Relaxed structures: In4Ga3AlN8

Biaxial strain was applied to In4Ga3AlN8 in the (11-20) plane. Positive strain is tensile. Indices refer to the conventional cell of the ordered crystal (P3m1). The atoms and the rest of the lattice relaxed, so that the only stress is the imposed one.

In4Ga3AlN8 (P3m1), -0.5% biaxial strain in the (11-20) plane, relaxed in r2SCAN (VASP):
{"group": "Cm", "cell": {"a": 5.78, "b": 3.367, "c": 21.85, "beta": 90.0}, "sites": [["Al", "2a", 0.3335, 0, 0.2562], ["Ga", "2a", 0.1668, 0.5, 0.3692], ["Ga", "2a", 0.167, 0.5, 0.1433], ["Ga", "2a", 0.3329, 0, 0.4848], ["In", "2a", 0.167, 0.5, 0.6098], ["In", "2a", 0.1672, 0.5, 0.8812], ["In", "2a", 0.3327, 0, 0.7455], ["In", "2a", 0.3329, 0, 0.017], ["N", "2a", 0.1672, 0.5, 0.4582], ["N", "2a", 0.1675, 0.5, 0.2324], ["N", "2a", 0.1676, 0.5, 0.708], ["N", "2a", 0.1677, 0.5, 0.9794], ["N", "2a", 0.3321, 0, 0.5729], ["N", "2a", 0.3323, 0, 0.8437], ["N", "2a", 0.3327, 0, 0.342], ["N", "2a", 0.3329, 0, 0.1167]]}

In4Ga3AlN8 (P3m1), -0.5% biaxial strain in the (11-20) plane, relaxed in PBEsol (VASP):
{"group": "Cm", "cell": {"a": 5.765, "b": 3.359, "c": 21.82, "beta": 90.0}, "sites": [["Al", "2a", 0.3333, 0, 0.2559], ["Ga", "2a", 0.1666, 0.5, 0.3693], ["Ga", "2a", 0.1667, 0.5, 0.1431], ["Ga", "2a", 0.3332, 0, 0.4847], ["In", "2a", 0.1673, 0.5, 0.8813], ["In", "2a", 0.1673, 0.5, 0.61], ["In", "2a", 0.3328, 0, 0.0171], ["In", "2a", 0.3328, 0, 0.7457], ["N", "2a", 0.1674, 0.5, 0.2321], ["N", "2a", 0.1674, 0.5, 0.4583], ["N", "2a", 0.1677, 0.5, 0.9793], ["N", "2a", 0.1678, 0.5, 0.7079], ["N", "2a", 0.3323, 0, 0.5728], ["N", "2a", 0.3323, 0, 0.8436], ["N", "2a", 0.3325, 0, 0.3422], ["N", "2a", 0.3326, 0, 0.1166]]}

In4Ga3AlN8 (P3m1), -1% biaxial strain in the (11-20) plane, relaxed in r2SCAN (VASP):
{"group": "Cm", "cell": {"a": 5.751, "b": 3.381, "c": 21.74, "beta": 90.0}, "sites": [["Al", "2a", 0.3339, 0, 0.2562], ["Ga", "2a", 0.167, 0.5, 0.3691], ["Ga", "2a", 0.1678, 0.5, 0.1435], ["Ga", "2a", 0.3325, 0, 0.4844], ["In", "2a", 0.1673, 0.5, 0.6094], ["In", "2a", 0.1676, 0.5, 0.8811], ["In", "2a", 0.3317, 0, 0.7452], ["In", "2a", 0.3324, 0, 0.0171], ["N", "2a", 0.1677, 0.5, 0.4583], ["N", "2a", 0.1682, 0.5, 0.7079], ["N", "2a", 0.1686, 0.5, 0.2327], ["N", "2a", 0.1689, 0.5, 0.9796], ["N", "2a", 0.3306, 0, 0.5727], ["N", "2a", 0.331, 0, 0.8437], ["N", "2a", 0.332, 0, 0.3422], ["N", "2a", 0.3327, 0, 0.117]]}

In4Ga3AlN8 (P3m1), -1% biaxial strain in the (11-20) plane, relaxed in PBEsol (VASP):
{"group": "Cm", "cell": {"a": 5.736, "b": 3.374, "c": 21.71, "beta": 90.0}, "sites": [["Al", "2a", 0.3333, 0, 0.2558], ["Ga", "2a", 0.1667, 0.5, 0.3691], ["Ga", "2a", 0.1669, 0.5, 0.143], ["Ga", "2a", 0.3331, 0, 0.4845], ["In", "2a", 0.1678, 0.5, 0.8813], ["In", "2a", 0.1679, 0.5, 0.6098], ["In", "2a", 0.3322, 0, 0.017], ["In", "2a", 0.3323, 0, 0.7456], ["N", "2a", 0.1682, 0.5, 0.4584], ["N", "2a", 0.1682, 0.5, 0.2323], ["N", "2a", 0.1688, 0.5, 0.9795], ["N", "2a", 0.1689, 0.5, 0.708], ["N", "2a", 0.3311, 0, 0.5729], ["N", "2a", 0.3312, 0, 0.8438], ["N", "2a", 0.3316, 0, 0.3423], ["N", "2a", 0.3319, 0, 0.1168]]}

In4Ga3AlN8 (P3m1), -1.5% biaxial strain in the (11-20) plane, relaxed in r2SCAN (VASP):
{"group": "Cm", "cell": {"a": 5.722, "b": 3.397, "c": 21.63, "beta": 90.0}, "sites": [["Al", "2a", 0.3338, 0, 0.2561], ["Ga", "2a", 0.1671, 0.5, 0.3689], ["Ga", "2a", 0.1676, 0.5, 0.1434], ["Ga", "2a", 0.3326, 0, 0.4842], ["In", "2a", 0.168, 0.5, 0.6093], ["In", "2a", 0.1682, 0.5, 0.881], ["In", "2a", 0.3313, 0, 0.7451], ["In", "2a", 0.3317, 0, 0.017], ["N", "2a", 0.1688, 0.5, 0.4583], ["N", "2a", 0.1693, 0.5, 0.2328], ["N", "2a", 0.1696, 0.5, 0.708], ["N", "2a", 0.17, 0.5, 0.9797], ["N", "2a", 0.3296, 0, 0.5728], ["N", "2a", 0.3299, 0, 0.8439], ["N", "2a", 0.331, 0, 0.3423], ["N", "2a", 0.3317, 0, 0.1171]]}

In4Ga3AlN8 (P3m1), -1.5% biaxial strain in the (11-20) plane, relaxed in PBEsol (VASP):
{"group": "Cm", "cell": {"a": 5.707, "b": 3.389, "c": 21.601, "beta": 90.0}, "sites": [["Al", "2a", 0.3333, 0, 0.2556], ["Ga", "2a", 0.1667, 0.5, 0.3689], ["Ga", "2a", 0.167, 0.5, 0.1429], ["Ga", "2a", 0.333, 0, 0.4843], ["In", "2a", 0.1683, 0.5, 0.8812], ["In", "2a", 0.1685, 0.5, 0.6097], ["In", "2a", 0.3315, 0, 0.017], ["In", "2a", 0.3318, 0, 0.7454], ["N", "2a", 0.1691, 0.5, 0.2324], ["N", "2a", 0.1691, 0.5, 0.4584], ["N", "2a", 0.1699, 0.5, 0.9797], ["N", "2a", 0.1702, 0.5, 0.7081], ["N", "2a", 0.33, 0, 0.8439], ["N", "2a", 0.33, 0, 0.573], ["N", "2a", 0.3306, 0, 0.3424], ["N", "2a", 0.331, 0, 0.117]]}

In4Ga3AlN8 (P3m1), -1.5% biaxial strain in the (11-20) plane, other dimensions held, relaxed in r2SCAN (VASP):
{"group": "Cm", "cell": {"a": 5.722, "b": 3.354, "c": 21.63, "beta": 90.0}, "sites": [["Al", "2a", 0.3339, 0, 0.2562], ["Ga", "2a", 0.1669, 0.5, 0.369], ["Ga", "2a", 0.1681, 0.5, 0.1435], ["Ga", "2a", 0.3322, 0, 0.4842], ["In", "2a", 0.1667, 0.5, 0.6094], ["In", "2a", 0.1676, 0.5, 0.8812], ["In", "2a", 0.3317, 0, 0.7453], ["In", "2a", 0.333, 0, 0.0174], ["N", "2a", 0.1673, 0.5, 0.4582], ["N", "2a", 0.1677, 0.5, 0.7077], ["N", "2a", 0.1685, 0.5, 0.2328], ["N", "2a", 0.169, 0.5, 0.9796], ["N", "2a", 0.3306, 0, 0.5725], ["N", "2a", 0.3316, 0, 0.8436], ["N", "2a", 0.3321, 0, 0.3422], ["N", "2a", 0.3332, 0, 0.1171]]}

In4Ga3AlN8 (P3m1), -1.5% biaxial strain in the (11-20) plane, other dimensions held, relaxed in PBEsol (VASP):
{"group": "Cm", "cell": {"a": 5.707, "b": 3.345, "c": 21.601, "beta": 90.0}, "sites": [["Al", "2a", 0.3332, 0, 0.2557], ["Ga", "2a", 0.1667, 0.5, 0.369], ["Ga", "2a", 0.1669, 0.5, 0.1431], ["Ga", "2a", 0.3331, 0, 0.4843], ["In", "2a", 0.1675, 0.5, 0.8815], ["In", "2a", 0.1677, 0.5, 0.6098], ["In", "2a", 0.3323, 0, 0.0174], ["In", "2a", 0.3326, 0, 0.7457], ["N", "2a", 0.168, 0.5, 0.2323], ["N", "2a", 0.168, 0.5, 0.4582], ["N", "2a", 0.1683, 0.5, 0.9796], ["N", "2a", 0.1687, 0.5, 0.7079], ["N", "2a", 0.3315, 0, 0.8437], ["N", "2a", 0.3316, 0, 0.5726], ["N", "2a", 0.3318, 0, 0.3423], ["N", "2a", 0.332, 0, 0.117]]}
